Relaxed structures: FeCoNi3

Films of FeCoNi3 with (001) faces were cut to different thicknesses. Each has the bulk's composition, and bare surfaces. Indices refer to the conventional cell of the ordered crystal (Cmcm). The in-plane lattice was held at the bulk's, and all atoms relaxed.

FeCoNi3 (Cmcm), spin-polarized, relaxed in r2SCAN:
{"group": "Cmcm", "cell": {"a": 3.565, "b": 17.342, "c": 3.499}, "sites": [["Co", "4c", 0, 0.0492, 0.75], ["Fe", "4c", 0, 0.1495, 0.25], ["Ni", "4c", 0, 0.2505, 0.75], ["Ni", "4c", 0, 0.3508, 0.25], ["Ni", "4c", 0, 0.4506, 0.75]]}

The (001) surface of FeCoNi3 (Cmcm), 3.5 Å film, spin-polarized, relaxed in r2SCAN:
10
Lattice="8.8531 -0.0155 0 -0.7117 3.4933 0 0 0 14.7347" pbc="T T F"
Fe 2.584 0.527 6.433
Ni 0.451 1.911 6.512
Ni 5.957 1.214 6.637
Ni 3.957 2.625 6.563
Co 7.246 3.295 6.587
Co 0.895 0.182 8.147
Ni 2.184 2.264 8.097
Ni 4.184 0.852 8.171
Ni 7.69 1.567 8.222
Fe 5.557 2.951 8.302

The (001) surface of FeCoNi3 (Cmcm), 3.5 Å film, spin-polarized, relaxed in PBEsol:
10
Lattice="8.8311 0.0034 0 -0.7025 3.4484 0 0 0 14.7347" pbc="T T F"
Fe 2.567 0.523 6.494
Ni 0.447 1.887 6.509
Ni 5.955 1.213 6.631
Ni 3.926 2.596 6.559
Co 7.244 3.271 6.66
Co 0.885 0.18 8.075
Ni 2.174 2.239 8.103
Ni 4.203 0.856 8.176
Ni 7.682 1.565 8.225
Fe 5.561 2.929 8.241

The (001) surface of FeCoNi3 (Cmcm), 5.2 Å film, spin-polarized, relaxed in r2SCAN:
15
Lattice="8.8531 -0.0155 0 -0.7117 3.4933 0 0 0 16.4695" pbc="T T F"
Fe 2.517 0.513 6.497
Ni 5.96 1.214 6.52
Ni 3.91 2.616 6.546
Co 7.306 3.308 6.511
Ni 0.49 1.919 6.567
Co 0.87 0.177 8.235
Ni 4.242 0.864 8.235
Ni 7.637 1.556 8.235
Ni 2.21 2.269 8.235
Fe 5.571 2.954 8.235
Ni 5.96 1.214 9.95
Ni 0.49 1.919 9.902
Ni 3.91 2.616 9.924
Fe 2.517 0.513 9.972
Co 7.306 3.308 9.959

The (001) surface of FeCoNi3 (Cmcm), 5.2 Å film, spin-polarized, relaxed in PBEsol:
15
Lattice="8.8311 0.0034 0 -0.7025 3.4484 0 0 0 16.4695" pbc="T T F"
Fe 2.539 0.517 6.51
Ni 5.963 1.215 6.542
Co 7.277 3.278 6.53
Ni 0.486 1.895 6.575
Ni 3.899 2.59 6.552
Co 0.83 0.169 8.235
Ni 4.225 0.861 8.235
Ni 7.629 1.554 8.235
Ni 2.192 2.242 8.235
Fe 5.6 2.937 8.235
Ni 5.963 1.215 9.928
Ni 0.486 1.895 9.895
Ni 3.899 2.59 9.917
Co 7.277 3.278 9.939
Fe 2.539 0.517 9.96

The (001) surface of FeCoNi3 (Cmcm), 6.9 Å film, spin-polarized, relaxed in r2SCAN:
20
Lattice="8.8531 -0.0155 0 -0.7117 3.4933 0 0 0 18.2042" pbc="T T F"
Fe 2.509 0.511 6.505
Ni 5.976 1.217 6.521
Ni 3.92 2.618 6.536
Co 7.296 3.306 6.519
Ni 0.468 1.915 6.56
Co 0.85 0.173 8.205
Ni 4.256 0.867 8.201
Ni 7.639 1.556 8.241
Ni 2.201 2.268 8.186
Fe 5.577 2.955 8.236
Fe 2.565 0.522 9.968
Ni 5.94 1.21 10.018
Ni 0.503 1.922 9.963
Ni 3.885 2.611 10.003
Co 7.292 3.305 9.999
Ni 7.673 1.563 11.644
Co 0.845 0.172 11.685
Ni 4.222 0.86 11.668
Ni 2.166 2.26 11.683
Fe 5.632 2.967 11.699

The (001) surface of FeCoNi3 (Cmcm), 6.9 Å film, spin-polarized, relaxed in PBEsol:
20
Lattice="8.8311 0.0034 0 -0.7025 3.4484 0 0 0 18.2042" pbc="T T F"
Fe 2.542 0.518 6.53
Ni 5.971 1.216 6.562
Ni 0.471 1.892 6.562
Ni 3.898 2.59 6.559
Co 7.27 3.277 6.577
Co 0.837 0.17 8.174
Ni 4.238 0.863 8.226
Ni 2.182 2.24 8.206
Fe 5.584 2.933 8.218
Ni 7.631 1.555 8.258
Ni 0.498 1.897 9.947
Fe 2.545 0.518 9.986
Ni 5.946 1.211 9.998
Ni 3.891 2.588 9.978
Co 7.292 3.281 10.031
Co 0.859 0.175 11.627
Ni 4.231 0.862 11.646
Ni 7.657 1.56 11.643
Ni 2.158 2.235 11.643
Fe 5.587 2.934 11.674
